Crystal record: Y3Pd2Ga7 (R-3m)

This crystal was built from Y3Ag2Al7 (R-3m) by replacing Ag by Pd, then replacing Al by Ga.

Structure relaxed by r2SCAN in the program VASP. Relaxed separately: PBEsol (VASP) and the machine-learned potential MACE-MPA-0.

Computing times, on virtual CPUs of a shared Intel Xeon server
Method | k-points | One run
r2SCAN (VASP) | 7×7×7 | 3.7 min on 6 CPUs
PBEsol (VASP) | 7×7×7 | 2.8 min on 4 CPUs
MACE-MPA-0 | n/a | under 1 s on 1 CPU
One run is the wall time to compute the 12-atom cell from scratch, at fixed geometry with those k-points, plus any analysis of its bands, orbitals and charges, which differs between methods.

The density of states is a broadened average over interpolated bands, and can be 20% or more from the value at the Fermi level itself.

The crystal is trigonal (R-3m). Its primitive cell in fractional coordinates:
a, b, c = 5.431, 5.431, 9.163 Å; α, β, γ = 107.24°, 90°, 120°
Ga 0.5 0 0.5
Ga 0.0696 0.6561 0.2427
Ga 0.9304 0.3439 0.7573
Ga 0.5865 0.173 0.2427
Ga 0.4135 0.827 0.7573
Ga 0.5865 0.6561 0.2427
Ga 0.4135 0.3439 0.7573
Y 0 0 0
Y 0.8566 0.7133 0.5699
Y 0.1434 0.2867 0.4301
Pd 0.6628 0.3256 0.9883
Pd 0.3372 0.6744 0.0117

At 0 K, MACE-MPA-0 finds no imaginary vibration in a supercell of 48 atoms.

Property | r2SCAN | PBEsol | MACE-MPA-0
Formation energy (eV/atom) | −0.724 | −0.715 | −0.665
Volume per atom (Å³) | 18.33 | 17.93 | 18.65
Bulk modulus (GPa) | n/a | n/a | 79
Density of states within 0.4 eV of E_F (states/eV per atom) | 0.40 | 0.44 | n/a

It has no band gap in r2SCAN, and the states at the Fermi level are mainly Y d and Ga p.